Relaxed structures: CoNiCu

Films of CoNiCu with (110) faces were cut to different thicknesses. Each has the bulk's composition, and bare surfaces. The in-plane lattice was held at the bulk's, and all atoms relaxed.

The (110) surface of CoNiCu (P4mm), 3.5 Å film, spin-polarized, relaxed in PBEsol:
12
Lattice="10.7234 0 0 0 3.4621 0 0 0 14.7311" pbc="T T F"
Ni 5.407 0 6.547
Cu 3.662 1.731 6.477
Cu 10.688 1.731 6.492
Co 8.846 0 6.617
Ni 7.105 1.731 6.551
Co 1.822 0 6.66
Co 1.822 1.731 8.071
Co 8.846 1.731 8.114
Ni 7.105 0 8.18
Cu 10.688 0 8.239
Ni 5.407 1.731 8.184
Cu 3.662 0 8.254

The (110) surface of CoNiCu (P4mm), 3.5 Å film, spin-polarized, relaxed in r2SCAN:
12
Lattice="10.9463 0 0 0 3.4639 0 0 0 14.7311" pbc="T T F"
Co 9.03 0 6.514
Cu 3.734 1.732 6.494
Cu 10.86 1.732 6.489
Ni 5.555 0 6.567
Ni 7.299 1.732 6.566
Co 1.834 0 6.659
Co 1.834 1.732 8.072
Cu 3.734 0 8.237
Ni 7.299 0 8.165
Cu 10.86 0 8.242
Ni 5.555 1.732 8.165
Co 9.03 1.732 8.217

The (110) surface of CoNiCu (P4mm), 5.2 Å film, spin-polarized, relaxed in PBEsol:
18
Lattice="10.7234 0 0 0 3.4621 0 0 0 16.4622" pbc="T T F"
Ni 5.439 0 6.524
Co 8.818 0 6.537
Cu 3.631 1.731 6.489
Cu 10.686 1.731 6.503
Co 1.805 0 6.633
Ni 7.149 1.731 6.552
Cu 3.67 0 8.231
Ni 7.152 0 8.231
Cu 10.649 0 8.231
Co 1.796 1.731 8.231
Ni 5.414 1.731 8.231
Co 8.856 1.731 8.231
Co 1.805 0 9.829
Ni 5.439 0 9.938
Co 8.818 0 9.925
Ni 7.149 1.731 9.911
Cu 3.631 1.731 9.973
Cu 10.686 1.731 9.959

The (110) surface of CoNiCu (P4mm), 5.2 Å film, spin-polarized, relaxed in r2SCAN:
18
Lattice="10.9463 0 0 0 3.4639 0 0 0 16.4622" pbc="T T F"
Ni 5.539 0 6.536
Co 9.023 0 6.519
Cu 3.714 1.732 6.479
Cu 10.913 1.732 6.497
Co 1.845 0 6.561
Ni 7.274 1.732 6.588
Cu 3.72 0 8.231
Ni 7.288 0 8.231
Cu 10.911 0 8.231
Co 1.843 1.732 8.231
Ni 5.505 1.732 8.231
Co 9.055 1.732 8.231
Co 1.845 0 9.901
Ni 5.539 0 9.926
Co 9.023 0 9.943
Ni 7.274 1.732 9.874
Cu 3.714 1.732 9.983
Cu 10.913 1.732 9.965

The (110) surface of CoNiCu (P4mm), 6.9 Å film, spin-polarized, relaxed in PBEsol:
24
Lattice="10.7234 0 0 0 3.4621 0 0 0 18.1933" pbc="T T F"
Ni 5.426 0 6.54
Cu 3.633 1.731 6.463
Cu 10.688 1.731 6.484
Co 1.8 0 6.627
Co 8.84 0 6.582
Ni 7.135 1.731 6.564
Cu 3.63 0 8.224
Ni 7.148 0 8.242
Cu 10.69 0 8.237
Co 1.805 1.731 8.15
Ni 5.404 1.731 8.211
Co 8.865 1.731 8.182
Co 1.805 0 10.043
Ni 5.404 0 9.983
Co 8.865 0 10.011
Cu 3.63 1.731 9.969
Ni 7.148 1.731 9.951
Cu 10.69 1.731 9.957
Ni 7.135 0 11.629
Co 1.8 1.731 11.566
Co 8.84 1.731 11.611
Cu 3.633 0 11.73
Cu 10.688 0 11.71
Ni 5.426 1.731 11.654

The (110) surface of CoNiCu (P4mm), 6.9 Å film, spin-polarized, relaxed in r2SCAN:
24
Lattice="10.9463 0 0 0 3.4639 0 0 0 18.1933" pbc="T T F"
Co 1.831 0 6.536
Ni 5.567 0 6.524
Co 9.013 0 6.508
Cu 3.711 1.732 6.463
Cu 10.911 1.732 6.497
Ni 7.271 1.732 6.594
Cu 3.721 0 8.202
Ni 7.261 0 8.221
Cu 10.928 0 8.227
Co 1.862 1.732 8.224
Ni 5.502 1.732 8.206
Co 9.046 1.732 8.232
Co 1.862 0 9.97
Ni 5.502 0 9.987
Co 9.046 0 9.961
Cu 3.721 1.732 9.992
Ni 7.261 1.732 9.972
Cu 10.928 1.732 9.967
Ni 7.271 0 11.6
Cu 3.711 0 11.73
Cu 10.911 0 11.697
Co 1.831 1.732 11.657
Ni 5.567 1.732 11.669
Co 9.013 1.732 11.685
